Relaxed structures from a DFT study of interstitial N in CaF2 (Fm-3m)

They can include metastable forms and reference structures, such as a clean host or a free molecule. Learned potentials proposed many of the starting structures, and made any amorphous part.

A periodic cell (Ca39F78N, charge -2, atomic moments summing to 0.7 μB), relaxed in r2SCAN:
118
Lattice="-8.1575 5.4383 8.1575 -8.1575 -8.1575 5.4383 8.1575 5.4383 8.1575" pbc="T T T"
F -1.352 -1.361 1.379
Ca -2.744 -0.011 2.709
F -4.076 -4.076 4.083
F -4.084 -1.362 4.083
F -1.372 -1.37 4.079
F 1.19 1.334 4.054
F -4.079 1.358 4.078
F -1.43 1.35 4.067
Ca -5.441 -5.415 5.432
Ca -5.433 0 5.45
Ca -0.001 -0.008 5.428
Ca -2.714 2.737 5.421
Ca 2.746 2.746 5.403
Ca -2.741 -2.726 5.459
F -6.818 -6.776 6.759
F -6.81 -4.059 6.771
F -4.102 -4.062 6.78
F -1.363 -1.359 6.797
F -6.792 -1.347 6.78
F -4.079 -1.347 6.786
F 1.352 1.319 6.8
F -6.785 1.379 6.796
F -4.073 1.379 6.793
F -1.36 1.366 6.781
F -6.782 4.09 6.791
F -4.085 4.08 6.78
F -1.367 4.074 6.778
F 1.269 3.982 6.878
F 4.169 3.985 6.876
Ca -8.187 -5.458 8.13
Ca -8.176 0.028 8.124
Ca -2.705 0.024 8.133
Ca -5.436 2.728 8.179
Ca -0.014 2.69 8.171
Ca -5.435 -2.735 8.284
F -6.88 -4.164 9.421
F -3.979 -4.116 9.413
F -6.887 -1.268 9.417
F -3.995 -1.264 9.426
F -9.53 -4.07 9.506
F -9.526 -1.36 9.515
F -1.353 -1.36 9.513
F -1.37 1.349 9.526
F 1.356 1.34 9.52
F -9.5 1.354 9.533
F -6.79 1.372 9.521
F -4.083 1.374 9.517
F -6.811 4.083 9.499
F -4.071 4.086 9.502
F -1.357 4.061 9.505
F 1.37 4.062 9.52
F 4.073 4.075 9.524
Ca -8.008 -2.73 10.867
F -5.447 -2.685 10.888
Ca -2.852 -2.739 10.868
Ca -5.44 -0.139 10.874
Ca -10.862 -0.015 10.879
Ca -0.015 -0.016 10.877
Ca -8.131 2.72 10.885
Ca -2.741 2.733 10.883
Ca 2.721 2.721 10.867
Ca 0.028 5.425 10.861
Ca -5.415 5.53 10.894
F -12.243 -1.36 12.165
F -9.522 -1.364 12.22
F -1.347 -1.356 12.231
F -9.525 1.367 12.243
F -6.795 1.362 12.235
F -4.085 1.352 12.231
F -1.355 1.367 12.236
F 1.348 1.367 12.217
F -4.088 4.038 12.232
F -6.803 4.069 12.239
F -1.349 4.073 12.221
F 1.373 4.079 12.234
N -4.093 6.811 12.239
F -1.192 6.793 12.223
F 1.417 6.795 12.241
F -6.894 -1.269 12.325
F -3.983 -1.277 12.32
Ca -5.438 -2.735 13.435
Ca -10.867 -2.727 13.563
Ca -0.004 -2.72 13.581
Ca -8.183 0.02 13.62
Ca -2.703 0.021 13.607
Ca -5.435 2.72 13.582
Ca 0.007 2.74 13.597
Ca -2.752 5.521 13.558
Ca 0.003 8.177 13.588
F -12.229 -1.357 14.78
F -9.495 -1.396 14.93
F -1.377 -1.374 14.94
F -1.364 1.375 14.949
F -6.783 -1.371 14.955
F -4.082 -1.37 14.958
F -9.522 1.366 14.955
F -6.799 1.352 14.962
F -4.075 1.356 14.958
F -6.812 4.052 14.959
F -4.086 4.057 14.95
F -1.351 4.085 14.953
F -1.344 6.83 14.955
F -1.34 9.529 14.965
F -4.058 6.764 15.118
Ca -10.888 -0.107 16.32
Ca -5.433 -0.02 16.297
Ca -8.18 2.708 16.327
Ca -2.71 2.737 16.31
Ca -5.439 5.427 16.305
Ca -2.7 8.137 16.347
F -9.495 1.367 17.691
F -6.782 1.357 17.662
F -4.082 1.36 17.663
F -6.804 4.067 17.676
F -4.08 4.072 17.652
F -4.076 6.785 17.742
Ca -5.437 2.72 19.018
F -6.795 4.082 20.376

A periodic cell (Ca20F40N, atomic moments summing to 0.7 μB), relaxed in r2SCAN:
61
Lattice="-2.7192 5.4383 8.1575 8.1575 5.4383 2.7192 -8.1575 5.4383 -2.7192" pbc="T T T"
F -6.843 6.814 -1.367
F -4.056 4.104 -1.344
Ca -5.46 5.453 -0.025
Ca -2.731 8.141 -0.041
Ca -0.027 10.862 0.001
Ca -2.83 2.628 0.084
Ca 0.067 5.54 0.077
F -4.074 9.479 1.211
F -4.133 4.062 1.349
F -6.836 6.777 1.344
F -4.091 6.769 1.327
F -1.364 6.818 1.344
F -1.364 9.508 1.344
F 1.331 4.104 1.368
F 1.393 6.849 1.373
F 4.06 6.797 1.367
F 1.361 9.527 1.353
F -1.396 4.07 1.513
Ca -0.04 2.699 2.725
Ca -2.749 5.419 2.695
Ca 2.709 5.416 2.715
Ca -5.468 8.142 2.664
Ca 0 8.168 2.701
Ca -2.737 10.87 2.695
F -4.324 9.729 3.705
F -1.279 6.682 3.984
F -4.051 6.843 4.038
F 1.359 6.796 4.047
F -1.39 4.026 4.132
F 1.343 4.06 4.051
F 4.018 6.759 4.109
F 6.762 6.783 4.075
F -9.567 9.485 4.096
F -6.892 9.534 4.062
F -1.408 9.454 4.053
F 1.316 9.533 4.054
F -1.4 12.196 4.082
F -4.13 12.345 4.062
Ca -5.628 11.058 5.295
Ca -0.004 5.379 5.401
Ca -2.514 7.919 5.391
Ca 2.67 8.2 5.422
Ca -0.043 10.872 5.43
Ca -2.759 13.581 5.443
N -4.088 9.481 5.884
F 1.241 6.906 6.69
F -1.322 6.698 6.827
F -4.079 6.778 6.797
F -1.385 9.506 6.789
F 1.333 9.563 6.773
F 4.052 9.568 6.787
F -4.106 12.18 6.798
F -1.353 12.244 6.813
F -6.876 12.294 6.767
F 1.355 12.255 6.784
F -3.98 9.398 7.37
Ca 2.711 10.906 8.139
Ca -0.057 8.203 8.15
Ca 0.024 13.628 8.151
F 1.337 9.54 9.446
F 4.045 9.502 9.503

A periodic cell (Ca20F40N, atomic moments summing to 0.7 μB), relaxed in r2SCAN:
61
Lattice="-2.7192 5.4383 8.1575 8.1575 5.4383 2.7192 -8.1575 5.4383 -2.7192" pbc="T T T"
F -4.091 4.12 -1.357
F -6.82 6.801 -1.337
Ca -2.918 8.358 -0.069
Ca -2.73 2.76 0.001
Ca -5.414 5.49 0.004
N -1.026 7.175 0.436
F 1.369 4.038 1.366
F -4.094 4.101 1.382
F -1.371 4.171 1.359
F -6.789 6.841 1.356
F -4.038 6.84 1.361
F 1.388 6.812 1.418
F -4.157 9.596 1.374
F -1.396 9.61 1.42
F 1.365 9.552 1.384
F -1.373 6.846 1.875
Ca -0.023 2.746 2.722
Ca 8.117 5.442 2.74
Ca 2.668 5.503 2.74
Ca -5.459 8.181 2.715
Ca -2.734 10.92 2.722
Ca -2.811 5.372 2.815
Ca 0.076 8.289 2.811
F 4.056 6.84 4.04
F -4.099 12.245 3.974
F -1.395 4.07 4.093
F 1.32 4.117 4.078
F -4.123 6.802 4.078
F 1.324 6.845 4.122
F 6.777 6.868 4.079
F -9.563 9.504 4.101
F -6.835 9.499 4.07
F -4.085 9.511 4.064
F -1.363 9.548 4.096
F 1.398 9.592 4.106
F -1.359 12.249 4.082
F -1.392 6.786 4.217
Ca -2.741 8.144 5.431
Ca 2.705 8.165 5.448
Ca -5.47 10.851 5.385
Ca 0.015 10.91 5.431
Ca -2.738 13.587 5.447
Ca -0.038 5.43 5.465
F -4.113 12.184 6.502
F -1.293 9.445 6.723
F -4.097 6.807 6.804
F 1.338 6.792 6.794
F -4.075 9.492 6.778
F 1.356 9.527 6.791
F 4.03 9.503 6.844
F -1.341 12.21 6.793
F -6.823 12.284 6.786
F 1.344 12.259 6.792
F -1.388 6.777 6.853
Ca -0.009 8.133 8.136
Ca -2.583 10.713 8.07
Ca 2.68 10.919 8.158
Ca -0.036 13.601 8.173
F 1.249 9.631 9.455
F 4.018 9.557 9.512
F 1.359 12.292 9.511

A periodic cell (Ca20F40N, atomic moments summing to 0.7 μB), relaxed in r2SCAN:
61
Lattice="-2.7192 5.4383 8.1575 8.1575 5.4383 2.7192 -8.1575 5.4383 -2.7192" pbc="T T T"
Ca -8.138 5.471 -2.686
F -6.716 6.868 -1.47
F -4.033 6.802 -1.328
Ca -5.36 5.38 -0.052
Ca -2.711 2.736 0.015
Ca -0.006 5.488 0.03
Ca -2.717 8.2 0.038
F -1.379 4.156 1.346
N -6.941 6.749 1.315
F -4.045 4.098 1.367
F 1.363 4.139 1.376
F 4.083 4.101 1.401
F -4.16 6.824 1.383
F -1.379 6.849 1.392
F 1.355 6.829 1.398
F 4.08 6.815 1.387
F -4.057 9.548 1.41
F 1.394 9.523 1.365
F -1.338 9.563 1.413
Ca -0.038 2.837 2.661
Ca -2.735 5.482 2.743
Ca 2.723 5.455 2.756
Ca -5.416 8.229 2.781
Ca 0.023 8.189 2.766
Ca -2.682 10.932 2.773
F 0.425 11.323 3.169
F -1.364 4.142 4.085
F 1.363 4.092 4.117
F -4.082 6.838 4.106
F -1.356 6.83 4.089
F 1.368 6.772 4.114
F 4.099 6.815 4.107
F 6.799 6.863 4.083
F -9.509 9.539 4.099
F -6.79 9.547 4.107
F -4.065 9.549 4.111
F -1.368 9.524 4.146
F -4.093 12.26 4.122
F 1.436 9.399 4.159
F -1.451 12.346 4.181
Ca 0 5.46 5.459
Ca -2.717 8.165 5.467
Ca 2.752 8.154 5.481
Ca -5.417 10.907 5.457
Ca -2.73 13.648 5.488
Ca -0.034 10.813 5.55
F -4.074 6.826 6.818
F -1.352 6.816 6.782
F 1.365 6.812 6.825
F -6.763 9.509 6.79
F -4.07 9.547 6.816
F 4.081 9.555 6.829
F -4.07 12.275 6.837
F 1.37 12.267 6.834
F -1.382 9.504 6.867
F 1.377 9.535 6.855
F -1.357 12.241 6.852
Ca 0.039 8.185 8.176
Ca 2.728 10.901 8.192
Ca 0 13.605 8.166
F 4.074 9.558 9.559

A periodic cell (Ca20F40N, charge +3), relaxed in HSE06:
61
Lattice="-2.7192 5.4383 8.1575 8.1575 5.4383 2.7192 -8.1575 5.4383 -2.7192" pbc="T T T"
F -6.784 6.613 -1.298
F -4.064 6.776 -1.309
Ca -2.805 2.673 -0.155
Ca -5.368 5.273 -0.155
Ca -0.024 5.452 0.038
Ca -2.78 8.149 0.017
F 1.351 9.397 1.209
F -4.088 4.06 1.268
F 1.356 6.758 1.321
F -7.14 7.673 1.297
F -1.473 4.062 1.394
F 4.105 4.128 1.388
F -4.356 6.791 1.385
F -1.441 6.791 1.372
F -1.405 9.435 1.376
F -4.246 9.52 1.4
F 1.319 3.998 1.572
Ca -0.231 2.429 2.02
N -7.71 8.712 1.994
Ca -2.834 5.508 2.59
Ca 2.814 5.569 2.591
Ca -0.002 8.118 2.697
Ca -2.751 10.813 2.686
Ca -5.156 8.183 3.001
F 6.606 6.56 3.784
F -9.503 9.563 3.805
F -1.266 12.145 3.868
F -0.656 3.649 3.998
F 4.055 6.814 4.011
F 1.347 9.711 4.012
F -4.052 12.202 4.044
F -1.338 6.518 4.132
F -3.979 6.766 4.118
F 1.373 6.816 4.13
F -1.329 9.351 4.138
F -6.706 9.633 4.068
F -3.955 9.539 4.204
F 1.297 4.271 4.339
Ca 2.799 8.193 5.412
Ca -2.688 8.129 5.545
Ca -0.078 10.723 5.492
Ca -5.379 10.894 5.489
Ca -2.819 13.45 5.471
Ca 0.027 5.83 5.755
F 1.396 12.251 6.531
F -4.065 6.727 6.721
F -6.791 9.462 6.674
F 4.344 9.477 6.74
F -1.362 12.219 6.713
F 1.431 9.535 6.78
F -4.079 12.195 6.848
F 1.454 6.953 6.929
F -4.051 9.477 6.873
F -1.33 9.518 6.944
F -1.385 6.893 7.009
Ca 0.006 13.574 8.008
Ca -2.764 16.12 8.042
Ca 2.783 10.829 8.108
Ca 0.077 8.222 8.285
F 1.36 12.232 9.317
F 4.045 9.402 9.466

A periodic cell (Ca20F40N, charge +2, net moment 1 μB), relaxed in HSE06:
61
Lattice="-2.7192 5.4383 8.1575 8.1575 5.4383 2.7192 -8.1575 5.4383 -2.7192" pbc="T T T"
F -4.12 4.101 -1.363
F -4.316 6.822 -1.333
Ca -2.828 2.797 -0.107
Ca -0.008 5.433 0.02
Ca -2.78 8.103 0.008
Ca -5.38 5.364 0.098
N 0.019 2.097 0.633
F -1.021 1.469 1.24
F -6.796 6.87 1.226
F 1.059 1.49 1.258
F -4.054 4.057 1.349
F 1.365 6.814 1.334
F -1.382 9.622 1.303
F 1.35 9.641 1.313
F -4.084 6.763 1.405
F -1.357 6.823 1.383
F -4.086 9.47 1.373
F -1.362 4.029 1.464
F 1.41 4.042 1.467
Ca 2.794 5.481 2.725
Ca 0.02 8.165 2.72
Ca -2.709 5.479 2.765
Ca -5.413 8.149 2.77
Ca -2.813 10.729 2.809
Ca 0.018 3.055 3.082
F -1.367 12.285 3.893
F -9.471 9.343 3.989
F -4.053 6.789 4.135
F 1.468 6.849 4.059
F 4.338 6.768 4.061
F -1.292 6.851 4.137
F -6.8 9.529 4.123
F -1.364 9.523 4.088
F 1.362 9.537 4.06
F -4.1 12.159 4.064
F -1.4 4.214 4.209
F 1.443 4.213 4.218
F -4.093 9.459 4.152
Ca 2.78 8.155 5.419
Ca -0.006 10.879 5.389
Ca -2.768 13.477 5.371
Ca 0.07 5.529 5.505
Ca -2.696 8.125 5.485
Ca -5.473 10.857 5.455
F 1.405 9.565 6.726
F -1.408 12.149 6.721
F 1.346 12.236 6.727
F 1.409 6.861 6.817
F -4.075 9.461 6.843
F -1.336 9.475 6.826
F 4.104 9.485 6.757
F -4.17 12.155 6.823
F -4.088 6.669 6.874
F -1.319 6.693 6.915
Ca -2.732 15.918 7.86
Ca 0.16 8.3 8.071
Ca 2.724 10.871 8.104
Ca 0.005 13.549 8.112
F 4.018 9.339 9.398
F 1.395 9.559 9.507
F 1.366 12.261 9.468

A periodic cell (Ca20F40N, charge +1, net moment 2 μB), relaxed in HSE06:
61
Lattice="-2.7192 5.4383 8.1575 8.1575 5.4383 2.7192 -8.1575 5.4383 -2.7192" pbc="T T T"
F -6.794 6.727 -1.278
F -4.082 6.815 -1.334
Ca -2.914 2.846 -0.118
Ca -0.011 5.445 0.012
Ca -5.462 5.455 0.031
Ca -2.719 8.153 0.008
N -0.309 2.406 0.326
F -1.111 1.614 1.127
F -4.12 4.084 1.341
F 1.359 6.766 1.339
F 1.36 9.447 1.328
F -1.412 4.123 1.426
F 1.395 4.081 1.441
F 4.105 4.086 1.371
F -6.793 6.828 1.43
F -4.073 6.788 1.384
F -1.351 6.868 1.371
F -4.061 9.491 1.394
F -1.346 9.697 1.362
Ca -2.713 5.457 2.745
Ca 2.782 5.452 2.726
Ca 0.023 8.157 2.73
Ca -5.409 8.125 2.781
Ca -2.796 10.763 2.815
Ca 0.14 2.848 2.93
F -1.348 12.226 3.886
F -9.463 9.422 4.017
F -1.314 4.092 4.116
F -4.054 6.774 4.113
F -1.316 6.795 4.097
F 1.45 6.817 4.068
F 4.285 6.794 4.075
F -6.782 9.498 4.095
F -4.084 9.474 4.135
F -1.378 9.485 4.111
F 1.347 9.525 4.077
F -4.091 12.196 4.073
F 1.446 4.134 4.154
Ca 2.736 8.161 5.446
Ca 0.001 10.833 5.442
Ca -5.464 10.892 5.446
Ca -2.719 13.54 5.381
Ca 0.057 5.462 5.454
Ca -2.714 8.112 5.472
F -1.372 12.182 6.723
F -4.133 6.697 6.807
F -1.333 6.716 6.815
F 1.369 6.806 6.808
F -4.143 9.51 6.8
F -1.38 9.471 6.845
F 1.356 9.489 6.801
F 4.097 9.494 6.782
F -6.881 9.565 6.759
F -4.077 12.209 6.802
F 1.365 12.19 6.811
Ca -2.597 16.091 8.033
Ca -0.002 13.537 8.112
Ca 0.018 8.147 8.187
Ca 2.722 10.835 8.151
F 4.121 9.434 9.492
F 1.334 12.261 9.506

A periodic cell (Ca20F40N, net moment 1 μB), relaxed in HSE06:
61
Lattice="-2.7192 5.4383 8.1575 8.1575 5.4383 2.7192 -8.1575 5.4383 -2.7192" pbc="T T T"
F -4.099 4.027 -1.362
N -6.762 6.964 -1.316
F -5.899 7.734 -0.462
Ca -2.766 8.122 -0.051
Ca -2.736 2.688 -0.028
Ca -5.384 5.344 0.052
F 1.26 4.213 1.263
F -1.398 6.793 1.331
F 4.048 6.775 1.35
F 1.322 6.881 1.324
F -4.133 9.485 1.305
F -1.401 9.498 1.307
F 1.331 9.626 1.336
F -4.08 4.036 1.36
F -1.419 4.071 1.357
F -4.098 6.757 1.354
F -6.881 6.718 1.472
Ca -2.742 5.442 2.712
Ca 2.66 5.425 2.664
Ca -5.497 8.133 2.69
Ca -0.03 8.166 2.684
Ca -2.756 10.851 2.672
Ca -0.124 2.76 2.785
F 1.324 6.779 4.037
F 4.048 6.765 4.044
F 6.765 6.777 4.035
F -4.102 9.489 4.029
F -1.385 9.521 4.034
F 1.351 9.468 4.042
F -4.113 12.21 4.04
F -1.428 4.103 4.101
F 1.285 4.085 4.078
F -4.106 6.788 4.051
F -1.383 6.807 4.05
F -9.559 9.505 4.065
F -6.831 9.519 4.06
F -1.436 12.24 4.053
Ca -0.034 5.448 5.429
Ca 2.707 8.122 5.394
Ca -2.743 8.154 5.402
Ca -5.441 10.836 5.394
Ca -0.047 10.867 5.419
Ca -2.768 13.579 5.423
F 1.343 6.799 6.736
F -1.375 9.504 6.74
F 1.363 9.53 6.723
F -6.689 12.139 6.713
F -4.106 6.785 6.758
F -1.405 6.788 6.767
F -4.098 9.501 6.769
F 4.046 9.499 6.775
F -4.071 12.232 6.759
F -1.38 12.232 6.769
F 1.326 12.242 6.826
Ca 0.06 8.195 8.039
Ca -2.763 10.894 8.119
Ca 2.688 10.887 8.116
Ca -0.026 13.6 8.138
F 1.351 9.517 9.444
F 4.039 9.511 9.482
Ca 5.366 10.837 10.806

A periodic cell (Ca20F40N, charge -1, net moment 2 μB), relaxed in HSE06:
61
Lattice="-2.7192 5.4383 8.1575 8.1575 5.4383 2.7192 -8.1575 5.4383 -2.7192" pbc="T T T"
F -6.797 6.808 -1.38
Ca -5.406 5.383 -0.055
Ca -0.032 0.054 0.049
Ca -2.719 2.718 -0.003
Ca -0.03 5.385 0.047
Ca -2.719 8.157 -0.003
F -6.686 6.636 1.237
F 1.36 4.068 1.34
F -4.063 6.801 1.336
F -4.065 9.512 1.336
F -4.079 4.071 1.352
F -1.376 4.061 1.372
F -1.36 6.797 1.367
F 1.36 6.808 1.373
F -1.361 9.517 1.368
F 1.359 9.506 1.375
Ca -2.75 5.462 2.708
Ca 2.749 5.49 2.666
N -8.158 8.157 2.716
Ca -5.566 8.155 2.662
Ca 0.015 8.156 2.731
Ca -2.751 10.851 2.709
Ca 0.038 2.717 2.854
F -1.429 4.167 4.02
F 1.467 4.235 3.96
F -1.431 12.146 4.022
F -4.078 6.803 4.065
F -1.357 6.81 4.072
F 1.361 6.829 4.092
F 4.077 6.803 4.072
F 6.78 6.814 4.093
F -4.077 9.51 4.065
F -1.356 9.504 4.072
F 1.362 9.482 4.093
F -6.727 9.606 4.129
F -4.08 12.242 4.086
F -9.629 9.677 4.196
Ca -0.002 5.404 5.437
Ca -2.715 8.157 5.416
Ca -5.406 10.9 5.443
Ca 0.002 10.91 5.434
Ca 2.715 8.156 5.455
Ca -2.592 13.597 5.49
F -4.078 6.804 6.799
F -1.362 6.831 6.778
F 1.356 6.81 6.799
F -6.78 9.499 6.778
F -4.077 9.51 6.799
F -1.361 9.484 6.778
F 1.357 9.504 6.798
F 4.079 9.51 6.806
F -6.796 12.235 6.784
F -4.092 12.24 6.816
F -1.467 12.078 6.91
F 1.429 12.146 6.851
Ca -0.038 13.597 8.016
Ca -0.015 8.157 8.14
Ca 2.75 10.852 8.163
F 1.36 9.516 9.503
F 4.063 9.513 9.535
F 1.377 12.252 9.499

A periodic cell (Ca20F40N, charge -2, net moment 1 μB), relaxed in HSE06:
61
Lattice="-2.7192 5.4383 8.1575 8.1575 5.4383 2.7192 -8.1575 5.4383 -2.7192" pbc="T T T"
F -6.756 6.738 -1.371
Ca -2.844 2.641 -0.028
Ca -5.4 5.274 -0.043
Ca -2.727 8.171 -0.021
F 1.314 6.638 1.237
F 1.321 9.533 1.226
F -1.399 4 1.344
F 1.225 3.995 1.323
F -6.768 6.747 1.332
F -4.064 6.734 1.343
F -3.987 4.121 1.422
F -1.322 6.739 1.367
F -1.306 9.463 1.359
F -4.035 9.418 1.525
Ca 0.037 2.651 2.681
Ca -2.669 5.413 2.714
Ca 2.78 5.395 2.665
Ca -5.417 8.072 2.711
Ca 0.178 8.079 2.677
F 2.766 8.093 2.704
Ca -2.654 10.766 2.734
F -9.412 9.422 4.048
F -1.312 4.015 4.06
F 1.394 3.987 4.056
F 1.29 6.641 4.136
F 4.212 6.624 4.142
F -4.039 6.732 4.058
F -1.334 6.734 4.077
F 6.841 6.739 4.062
F -6.737 9.445 4.05
F -1.336 9.424 4.077
F -4.035 9.452 4.14
F 1.275 9.569 4.054
F -4.02 12.176 4.057
F -1.317 12.168 4.06
Ca 2.744 8.084 5.23
Ca -2.693 8.079 5.44
Ca 0.021 10.832 5.438
Ca -5.392 10.864 5.397
Ca -2.669 13.531 5.42
Ca 0.038 5.344 5.457
F 1.416 9.428 6.608
F -6.678 9.54 6.678
F -4.032 6.746 6.787
F -1.323 6.725 6.771
F 1.416 6.734 6.775
F -4.054 9.44 6.798
F 4.146 9.415 6.763
F -1.339 9.463 6.772
F -6.773 12.145 6.792
F -4.051 12.181 6.772
F -1.348 12.168 6.766
F 1.367 12.167 6.76
Ca -2.693 5.42 8.121
Ca 2.747 10.681 8.127
Ca -2.751 10.783 8.13
Ca 0.08 8.171 8.171
Ca 0.048 13.511 8.27
F 1.505 12.119 9.38
N 1.389 9.471 9.513
F 4.277 9.457 9.494

A periodic cell (Ca20F40N, charge -3), relaxed in HSE06:
61
Lattice="-2.7192 5.4383 8.1575 8.1575 5.4383 2.7192 -8.1575 5.4383 -2.7192" pbc="T T T"
N -6.922 6.686 -1.482
Ca -5.591 5.619 -0.156
Ca 0.001 0.025 0.017
Ca -2.813 2.719 -0.017
Ca -2.898 8.187 -0.019
F -5.32 8.279 0.12
F -1.411 4.087 1.29
F 1.266 4.215 1.27
F 1.341 6.736 1.333
F -1.371 6.799 1.255
F 1.339 9.287 1.314
F -4.115 4.02 1.36
F -3.981 6.699 1.435
F 4.035 6.804 1.359
F -1.396 9.494 1.351
F -6.874 6.724 1.536
F -3.971 9.664 1.487
Ca -5.448 8.159 2.519
Ca 0.17 2.577 2.562
Ca -0.025 8.135 2.642
Ca 2.68 5.273 2.699
Ca -2.723 5.369 2.669
Ca -2.701 10.925 2.739
F -1.421 6.794 3.929
F -4.109 6.794 4.044
F 1.265 6.801 4.04
F 3.912 6.797 4.046
F -9.517 9.468 4.033
F -6.804 9.484 4.047
F 1.282 9.487 4.036
F -4.113 12.252 4.034
F -1.45 4.085 4.074
F 1.232 4.17 4.15
F 6.521 6.823 4.06
F -4.102 9.513 4.071
F -1.4 9.497 4.06
F -1.394 12.212 4.108
Ca -0.07 5.437 5.41
Ca -2.774 8.14 5.392
Ca 2.631 8.156 5.377
Ca -5.465 10.849 5.376
Ca -2.735 13.6 5.416
Ca -0.03 10.824 5.452
F -1.433 6.784 6.525
F -4.159 6.812 6.743
F 1.329 6.756 6.739
F -6.818 9.51 6.742
F -1.436 9.506 6.743
F 1.352 9.523 6.722
F -6.616 12.191 6.71
F -4.026 12.198 6.71
F -4.133 9.499 6.755
F 4.039 9.504 6.76
F -1.359 12.219 6.785
F 1.344 12.227 6.833
Ca -2.765 10.873 8.108
Ca 2.706 10.883 8.105
Ca -0.01 13.574 8.15
Ca -0.162 8.015 8.324
F 4.03 9.455 9.446
F 1.418 9.633 9.397

A periodic cell (Ca20F40N, charge -1), relaxed in HSE06:
61
Lattice="-2.7192 5.4383 8.1575 8.1575 5.4383 2.7192 -8.1575 5.4383 -2.7192" pbc="T T T"
N -6.805 6.816 -1.361
F -5.901 7.713 -0.457
Ca -2.751 8.149 -0.051
Ca 0.032 0.059 0.034
Ca -2.764 2.712 -0.022
Ca -5.483 5.439 -0.037
F -1.417 4.081 1.32
F 1.273 4.263 1.275
F -1.393 6.799 1.308
F 1.328 6.836 1.325
F 1.325 9.444 1.328
F -4.114 9.497 1.324
F -1.392 9.521 1.334
F -4.113 4.045 1.352
F -4.078 6.768 1.358
F 4.05 6.789 1.37
F -6.886 6.734 1.545
Ca -0.026 2.7 2.679
Ca -2.75 5.425 2.682
Ca 2.662 5.411 2.674
Ca -5.487 8.123 2.673
Ca -0.033 8.156 2.674
Ca -2.759 10.869 2.68
F -1.4 6.794 4.003
F 1.306 6.788 4.036
F 6.662 6.792 4.048
F -6.817 9.503 4.048
F -4.104 9.493 4.029
F -1.399 9.508 4.047
F -4.113 12.231 4.042
F -1.41 4.086 4.058
F 1.308 4.094 4.08
F -4.107 6.781 4.057
F 3.996 6.774 4.06
F -9.527 9.52 4.06
F 1.316 9.482 4.053
F -1.421 12.224 4.055
Ca -0.035 5.433 5.402
Ca -2.75 8.144 5.4
Ca 2.672 8.145 5.406
Ca -0.045 10.846 5.441
Ca -5.446 10.854 5.383
Ca -2.732 13.605 5.416
F -1.395 6.788 6.666
F 1.329 6.78 6.737
F -6.613 12.185 6.708
F -4.028 12.249 6.745
F -4.102 6.81 6.778
F -6.821 9.494 6.769
F -4.114 9.514 6.754
F -1.408 9.502 6.751
F 1.343 9.514 6.762
F 4.045 9.505 6.78
F -1.359 12.239 6.767
F 1.347 12.227 6.864
Ca -0.038 8.137 8.143
Ca -2.759 10.896 8.111
Ca -0.023 13.592 8.144
Ca 2.703 10.873 8.152
F 1.367 9.54 9.473
F 4.084 9.535 9.507

A periodic cell (Ca20F40N, charge +3), relaxed in DD-RSH-CAM:
61
Lattice="-2.7192 5.4383 8.1575 8.1575 5.4383 2.7192 -8.1575 5.4383 -2.7192" pbc="T T T"
F -6.786 6.612 -1.3
F -4.068 6.776 -1.309
Ca -2.813 2.675 -0.155
Ca -5.367 5.265 -0.158
Ca -0.032 5.457 0.029
Ca -2.779 8.147 0.021
F 1.352 9.398 1.203
F -4.089 4.063 1.268
F 1.354 6.751 1.32
F -7.166 7.711 1.311
F -1.468 4.057 1.391
F 4.099 4.123 1.389
F -4.34 6.791 1.392
F -1.443 6.787 1.372
F -1.407 9.437 1.371
F -4.244 9.525 1.408
F 1.324 3.989 1.561
Ca -0.222 2.435 2.026
N -7.705 8.714 1.981
Ca -2.838 5.508 2.589
Ca 2.811 5.569 2.595
Ca -0.005 8.121 2.696
Ca -2.744 10.817 2.685
Ca -5.15 8.184 2.996
F 6.617 6.574 3.782
F -9.507 9.57 3.807
F -1.259 12.147 3.852
F -0.615 3.627 4.011
F 4.056 6.815 4.004
F 1.349 9.709 4.011
F -4.047 12.203 4.049
F -1.34 6.52 4.137
F -3.986 6.768 4.121
F 1.369 6.812 4.134
F -1.324 9.351 4.147
F -6.697 9.635 4.071
F -3.955 9.532 4.2
F 1.278 4.249 4.36
Ca 2.797 8.188 5.408
Ca -2.682 8.134 5.544
Ca -0.079 10.714 5.497
Ca -5.381 10.893 5.486
Ca -2.828 13.451 5.484
Ca 0.029 5.829 5.749
F 1.396 12.262 6.529
F -4.066 6.731 6.717
F -6.791 9.461 6.676
F 4.335 9.473 6.74
F -1.365 12.22 6.71
F 1.431 9.539 6.785
F -4.088 12.195 6.844
F 1.447 6.95 6.925
F -4.056 9.473 6.869
F -1.331 9.52 6.947
F -1.379 6.891 6.999
Ca 0.005 13.576 8.005
Ca -2.766 16.12 8.043
Ca 2.782 10.825 8.112
Ca 0.081 8.22 8.274
F 1.358 12.23 9.321
F 4.044 9.405 9.471
